Trigonal H4PbNI3 from first principles

This crystal was derived from H4GeNCl3 (R3) by replacing Cl by I, then replacing Ge by Pb.

Structure relaxed by HSE06+D3 in the program VASP. Relaxed separately: r2SCAN+D3(BJ) (VASP) and the machine-learned potential PET-OMAD-S+D3(BJ).

Computing times, on virtual CPUs of a shared Intel Xeon server
Method | k-points | One run
HSE06+D3 (VASP) | 3×3×3 | 6.8 min on 2 CPUs
r2SCAN+D3(BJ) (VASP) | 4×4×4 | 2.2 min on 1 CPU
r2SCAN+rVV10 (VASP) | 4×4×4 | 3.9 min on 1 CPU
DD-r2SCANH (VASP) | 3×3×3 | 1.7 min on 4 CPUs
PET-OMAD-S+D3(BJ) | n/a | under 1 s on 1 CPU
One run is the wall time to compute the 9-atom cell from scratch, at fixed geometry with those k-points, plus any analysis of its bands, orbitals and charges, which differs between methods. One run of DD-r2SCANH (VASP) leaves out the run for its permittivity. Semilocal runs correct the energies, forces and stresses of HSE06+D3 (VASP) for a coarse k-mesh, and a single run's time leaves them out.

Spin-orbit coupling is left out of the properties listed below, though the crystal holds I and Pb. The formation energy's elemental references include the I2 molecule. HSE06+D3 (VASP): In tests on layered crystals, this functional mostly had a layer's own lattice within 1%, but put the layers 2 to 3% too far apart. The HSE06+D3 k-mesh is coarse, which can put its gap about 0.05 eV off.

data_H4PbNI3
_symmetry_space_group_name_H-M 'R3'
_symmetry_Int_Tables_number 146
_cell_length_a 8.377
_cell_length_b 8.377
_cell_length_c 12.028
_cell_angle_alpha 90
_cell_angle_beta 90
_cell_angle_gamma 120
loop_
_atom_site_label
_atom_site_fract_x
_atom_site_fract_y
_atom_site_fract_z
H1 0 0 0.0862
H2 0.552 0.2152 0.3065
N1 0 0 0.0011
I1 0.0837 0.3255 0.2528
Pb1 0 0 0.4368

At 0 K, vdW-DF2 in the program VASP finds no imaginary vibration at the zone centre, though PET-OMAD-S+D3(BJ) finds a vibration that is very soft or unstable.

Property | HSE06+D3 | r2SCAN+D3(BJ) | PET-OMAD-S+D3(BJ)
Band gap (eV) | 2.50 | 2.27 | n/a
Formation energy (eV/atom) | n/a | −0.667 | −0.687
Volume per atom (Å³) | 27.07 | 27.01 | 25.15
Bulk modulus (GPa) | n/a | n/a | 21
Harmonic-mean electron mass (m_e) | n/a | 0.350 | n/a

In HSE06+D3 the gap is indirect. VdW-DF2 in the program VASP disagrees on the volume per atom, giving 30.00 Å³. The hybrid DD-r2SCANH in the program VASP disagrees on the band gap, giving 3.24 eV.